Ni4BC (I422)

The starting structure is that of Ta2B (I4/mcm), with half of the B replaced by C and Ta replaced by Ni in one ordered arrangement.

PBEsol: plane-wave DFT (Quantum ESPRESSO), gave the structure
PET-OMat-S: machine-learned potential, relaxed for itself

Computing times, on virtual CPUs of a shared Intel Xeon server
Method | k-points | One run
PBEsol (Quantum ESPRESSO) | 12×12×12 | 97 s on 6 CPUs
TPSS (VASP) | 12×12×12 | not given
PET-OMat-S | n/a | under 1 s on 1 CPU
One run is the wall time to compute the 6-atom cell from scratch, at fixed geometry with those k-points, plus any analysis of its bands, orbitals and charges, which differs between methods.

A machine-learned potential finds that this structure, once disturbed, distorts and gains at least 94 meV per atom. The properties listed below are for a state with no moment on Ni. The formation energy's elemental references include diamond-cubic C. The density of states is a broadened average over interpolated bands, and can be 20% or more from the value at the Fermi level itself.

The crystal is tetragonal, I422 (No. 97), with a = 4.836 Å, c = 4.314 Å. Its sites are B 2b (0, 0, 1/2); C 2a (0, 0, 0); Ni 8j (0.174, 0.326, 1/4).

At 0 K, PET-OMat-S finds it unstable, with imaginary vibration at the zone centre (down to 182i cm⁻¹). In PBEsol it is unstable against its elements.

Method | Formation energy (eV/atom) | Volume per atom (Å³) | Density of states at E_F (states/eV per atom)
PBEsol | 0.042 | 8.41 | 0.54
PET-OMat-S | 0.104 | 8.71 | n/a

It has no band gap in PBEsol, and the states at the Fermi level are mainly Ni d.